Relaxed structures: Mg2Pb

Hydrostatic pressure was applied to Mg2Pb. The atoms and the lattice relaxed at each pressure.

Mg2Pb (Fm-3m), relaxed in PBE+D3(BJ) (GPAW):
{"group": "Fm-3m", "cell": {"a": 6.781}, "sites": [["Mg", "8c", 0.25, 0.25, 0.25], ["Pb", "4a", 0, 0, 0]]}

Mg2Pb (Fm-3m), at 2 GPa, relaxed in PBE+D3(BJ) (GPAW):
{"group": "Fm-3m", "cell": {"a": 6.68}, "sites": [["Mg", "8c", 0.25, 0.25, 0.25], ["Pb", "4a", 0, 0, 0]]}

Mg2Pb (Fm-3m), at 4 GPa, relaxed in PBE+D3(BJ) (GPAW):
{"group": "Fm-3m", "cell": {"a": 6.599}, "sites": [["Mg", "8c", 0.25, 0.25, 0.25], ["Pb", "4a", 0, 0, 0]]}

Mg2Pb (Fm-3m), at 6 GPa, relaxed in r2SCAN (VASP):
{"group": "Fm-3m", "cell": {"a": 6.573}, "sites": [["Mg", "8c", 0.25, 0.25, 0.25], ["Pb", "4a", 0, 0, 0]]}

Mg2Pb (Fm-3m), at 6 GPa, relaxed in PBE+D3(BJ) (GPAW):
{"group": "Fm-3m", "cell": {"a": 6.529}, "sites": [["Mg", "8c", 0.25, 0.25, 0.25], ["Pb", "4a", 0, 0, 0]]}
